Relaxed structures: Hf5ZrCN5

In Hf5ZrCN5, one C atom in 4 was replaced by O, P or Ge. All runs used one cell of 48 atoms, in which the atoms and the lattice relaxed.

Hf5ZrCN5 (P1), relaxed in PBEsol:
48
Lattice="-1.8507 6.4092 5.2332 1.8488 6.4073 -5.2315 -6.4692 -1.6017 -5.2309" pbc="T T T"
Hf -4.617 4.805 -10.453
Hf -5.541 3.203 -7.854
Zr -2.767 4.805 -7.856
Hf -5.542 6.408 -7.853
N -4.668 1.602 -6.537
N -4.668 4.806 -6.536
N -1.822 6.408 -6.513
N -4.669 8.01 -6.536
Hf -6.467 1.602 -5.221
Hf -3.69 3.204 -5.218
Hf -6.467 4.806 -5.221
Hf -0.934 4.806 -5.221
Hf -3.69 6.408 -5.218
Hf -6.468 8.01 -5.221
Hf -0.934 8.011 -5.221
Hf -3.691 9.612 -5.217
N -5.576 0.001 -3.954
N -5.577 3.205 -3.954
N -5.577 6.409 -3.953
N -5.578 9.613 -3.953
C -2.758 1.602 -3.932
C -2.759 4.806 -3.932
N 0.014 6.407 -3.921
C -2.759 8.01 -3.932
Zr -4.616 1.602 -2.624
Hf -7.391 3.204 -2.622
Hf -1.858 3.205 -2.63
Zr -4.617 4.806 -2.624
Hf -7.392 6.409 -2.621
Hf -1.859 6.409 -2.63
Zr -4.617 8.01 -2.624
Hf -1.859 9.613 -2.629
N -0.9 1.602 -1.298
N -3.671 3.205 -1.281
N -6.518 4.807 -1.304
N -0.901 4.806 -1.298
N -3.672 6.409 -1.28
N -0.901 8.011 -1.297
N -3.672 9.613 -1.28
N -0.902 11.215 -1.297
Hf -2.784 4.807 0.011
Hf -5.54 6.409 0.015
Hf -2.784 8.012 0.012
N -1.835 3.204 1.311
C -4.608 4.807 1.3
N -1.835 6.408 1.312
N -1.836 9.612 1.312
Hf -3.709 6.41 2.603

Hf5ZrCN5 (P1), relaxed in r2SCAN:
48
Lattice="-1.861 6.4455 5.2662 1.8594 6.4438 -5.2646 -6.5088 -1.611 -5.265" pbc="T T T"
Hf -4.644 4.832 -10.519
Hf -5.574 3.222 -7.906
Zr -2.781 4.833 -7.912
Hf -5.574 6.444 -7.905
N -4.705 1.611 -6.579
N -4.706 4.833 -6.579
N -4.706 8.056 -6.578
N -1.826 6.444 -6.548
Hf -6.504 1.611 -5.254
Hf -6.505 4.833 -5.254
Hf -6.505 8.055 -5.253
Hf -3.708 3.222 -5.244
Hf -0.947 4.834 -5.25
Hf -3.709 6.444 -5.244
Hf -0.947 8.056 -5.25
Hf -3.709 9.666 -5.244
N -5.62 0.001 -3.988
C -2.772 1.611 -3.96
N -5.621 3.223 -3.988
C -2.772 4.833 -3.959
N -5.621 6.445 -3.987
C -2.772 8.056 -3.959
N -5.622 9.668 -3.987
N 0.019 6.444 -3.946
Hf -1.876 3.223 -2.654
Hf -1.876 6.445 -2.653
Hf -1.876 9.668 -2.653
Zr -4.641 1.611 -2.647
Hf -7.434 3.222 -2.64
Zr -4.642 4.833 -2.646
Hf -7.434 6.445 -2.64
Zr -4.642 8.056 -2.646
N -0.903 1.611 -1.304
N -3.686 3.223 -1.283
N -6.566 4.834 -1.313
N -0.903 4.833 -1.303
N -3.687 6.445 -1.282
N -0.903 8.056 -1.303
N -3.687 9.667 -1.282
N -0.904 11.278 -1.303
Hf -2.807 4.835 0.015
Hf -5.569 6.445 0.021
Hf -2.807 8.057 0.016
N -1.841 3.222 1.319
C -4.632 4.834 1.306
N -1.841 6.445 1.32
N -1.842 9.667 1.32
Hf -3.736 6.446 2.612

O substituting for C in Hf5ZrCN5 (P1), 1 in 4, relaxed in PBEsol:
48
Lattice="-1.8473 6.4005 5.2234 1.8497 6.4016 -5.2239 -6.4727 -1.6013 -5.2245" pbc="T T T"
Zr -2.771 4.794 -7.833
N -4.659 1.601 -6.522
N -4.647 4.801 -6.508
N -1.835 6.384 -6.482
N -4.662 7.994 -6.523
Hf -3.737 3.142 -5.259
Hf -0.85 4.802 -5.259
Hf -3.735 6.466 -5.261
Hf -6.465 -1.583 -5.237
Hf -6.473 1.624 -5.209
Hf -6.46 4.785 -5.217
Hf -0.943 7.994 -5.206
N -5.577 0.005 -3.95
N -5.553 6.388 -3.953
N -5.586 9.603 -3.963
C -2.758 1.623 -3.931
N -5.573 3.202 -3.935
O -2.738 4.801 -3.937
N 0.004 6.391 -3.933
C -2.761 7.977 -3.924
Zr -4.608 1.605 -2.625
Hf -1.822 3.133 -2.576
Hf -7.394 3.181 -2.6
Zr -4.69 4.8 -2.589
Hf 0.92 4.819 -2.618
Hf -7.371 6.428 -2.629
Hf -1.817 6.46 -2.577
Zr -4.606 8.001 -2.621
Hf 0.93 7.972 -2.625
Hf -1.863 9.61 -2.639
N -0.907 1.608 -1.305
N -3.663 3.211 -1.297
N -6.512 4.806 -1.307
N -0.922 4.799 -1.314
N -3.67 6.39 -1.296
N -0.912 7.999 -1.301
N -3.672 9.617 -1.259
N -0.907 11.197 -1.295
Hf -5.525 3.206 0.013
Hf -2.781 4.805 -0.002
Hf -5.531 6.39 0.021
Hf -2.792 8.002 0.011
Hf -0.012 9.574 0.016
N -1.837 3.194 1.309
C -4.608 4.8 1.295
N -1.825 6.4 1.319
N -1.863 9.621 1.312
Hf -3.719 6.395 2.593

O substituting for C in Hf5ZrCN5 (P1), 1 in 4, relaxed in r2SCAN:
48
Lattice="-1.8573 6.4377 5.2548 1.8614 6.4393 -5.2553 -6.5132 -1.6115 -5.2567" pbc="T T T"
Zr -2.786 4.818 -7.883
N -4.697 1.606 -6.561
N -4.698 8.041 -6.562
N -4.674 4.832 -6.538
N -1.841 6.416 -6.51
Hf -6.504 -1.59 -5.271
Hf -3.765 3.15 -5.293
Hf -0.849 4.83 -5.291
Hf -3.759 6.514 -5.295
Hf -6.511 1.639 -5.237
Hf -6.498 4.809 -5.249
Hf -0.955 8.04 -5.23
N -5.623 0.006 -3.983
C -2.772 1.636 -3.958
N -5.613 3.22 -3.966
O -2.746 4.829 -3.963
N -5.588 6.421 -3.986
N 0.005 6.425 -3.963
C -2.775 8.019 -3.95
N -5.63 9.659 -3.999
Hf -1.879 9.668 -2.664
Zr -4.632 1.615 -2.645
Hf -1.833 3.14 -2.594
Hf -7.434 3.196 -2.616
Zr -4.73 4.826 -2.607
Hf 0.929 4.855 -2.632
Hf -7.41 6.47 -2.649
Hf -1.824 6.509 -2.59
Zr -4.629 8.05 -2.639
Hf 0.935 8.009 -2.64
N -0.911 1.616 -1.31
N -3.675 3.232 -1.303
N -6.563 4.834 -1.312
N -0.93 4.824 -1.325
N -3.684 6.423 -1.303
N -0.915 8.05 -1.304
N -3.685 9.678 -1.253
N -0.91 11.262 -1.3
Hf -5.552 3.225 0.02
Hf -2.804 4.834 -0.001
Hf -5.558 6.424 0.028
Hf -2.815 8.048 0.013
Hf -0.011 9.624 0.021
N -1.842 3.211 1.316
C -4.631 4.827 1.3
N -1.83 6.437 1.328
N -1.875 9.682 1.321
Hf -3.749 6.431 2.601

P substituting for C in Hf5ZrCN5 (P1), 1 in 4, relaxed in PBEsol:
48
Lattice="-1.8646 6.4503 5.2602 1.862 6.4485 -5.2589 -6.5083 -1.6116 -5.2551" pbc="T T T"
Zr -2.78 4.834 -7.881
Hf -5.568 6.445 -7.901
N -4.714 1.578 -6.591
N -4.703 4.838 -6.582
N -1.824 6.461 -6.555
N -4.706 8.101 -6.592
Hf -6.496 -1.6 -5.251
Hf -3.773 3.116 -5.338
Hf -0.806 4.834 -5.335
Hf -3.777 6.562 -5.335
Hf -6.513 1.615 -5.235
Hf -6.492 4.828 -5.239
Hf -0.949 8.05 -5.231
Hf -6.514 8.056 -5.239
Hf -3.709 9.685 -5.231
N -5.608 0.002 -3.964
C -2.773 1.602 -3.955
N -5.625 3.217 -3.974
N -5.617 6.458 -3.977
N -5.618 9.675 -3.964
P -2.785 4.837 -3.947
N 0.029 6.456 -3.94
C -2.778 8.072 -3.948
Hf -1.87 9.688 -2.658
Zr -4.635 1.624 -2.648
Hf -1.804 3.111 -2.556
Zr -4.776 4.842 -2.554
Hf 0.92 4.847 -2.643
Hf -7.43 6.458 -2.637
Hf -1.812 6.559 -2.55
Zr -4.635 8.054 -2.639
N -0.899 1.575 -1.279
N -3.697 3.214 -1.275
N -6.595 4.835 -1.278
N -0.9 4.837 -1.288
N -3.702 6.458 -1.269
N -0.891 8.095 -1.28
N -3.682 9.667 -1.3
N -0.875 11.289 -1.333
Hf -2.805 4.84 -0.003
Hf -5.574 6.437 0.03
Hf -2.813 8.072 0.018
N -1.849 3.225 1.31
C -4.638 4.838 1.308
N -1.843 6.45 1.31
N -1.841 9.668 1.321
Hf -0.938 4.827 2.63
Hf -3.738 6.44 2.606

P substituting for C in Hf5ZrCN5 (P1), 1 in 4, relaxed in r2SCAN:
48
Lattice="-1.8752 6.4872 5.2921 1.8733 6.4861 -5.2914 -6.5508 -1.621 -5.2887" pbc="T T T"
Hf -5.603 6.477 -7.951
Zr -2.795 4.86 -7.932
N -4.754 1.589 -6.632
N -4.745 4.867 -6.624
N -1.826 6.5 -6.59
N -4.746 8.145 -6.632
Hf -3.794 3.132 -5.366
Hf -0.815 4.863 -5.365
Hf -3.797 6.602 -5.365
Hf -6.536 -1.606 -5.288
Hf -6.553 1.627 -5.267
Hf -6.532 4.853 -5.27
Hf -6.557 8.099 -5.269
Hf -0.962 8.096 -5.258
Hf -3.727 9.741 -5.258
N -5.656 0.002 -3.997
C -2.788 1.609 -3.982
N -5.673 3.233 -4.008
P -2.803 4.865 -3.972
N -5.663 6.497 -4.014
N 0.037 6.495 -3.967
C -2.793 8.121 -3.976
N -5.666 9.731 -4
Zr -4.661 1.634 -2.669
Hf 0.929 4.879 -2.661
Hf -7.472 6.499 -2.656
Zr -4.66 8.1 -2.659
Hf -1.889 9.746 -2.682
Hf -1.817 3.125 -2.581
Zr -4.811 4.872 -2.576
Hf -1.828 6.601 -2.575
N -0.904 1.588 -1.285
N -3.711 3.231 -1.277
N -6.645 4.862 -1.285
N -0.901 4.864 -1.291
N -3.717 6.496 -1.269
N -0.895 8.139 -1.287
N -3.694 9.721 -1.302
N -0.879 11.354 -1.339
Hf -2.83 4.868 -0.003
Hf -5.602 6.473 0.036
Hf -2.838 8.119 0.021
N -1.854 3.244 1.317
C -4.663 4.866 1.312
N -1.849 6.486 1.318
N -1.845 9.723 1.328
Hf -0.94 4.851 2.649
Hf -3.768 6.477 2.615
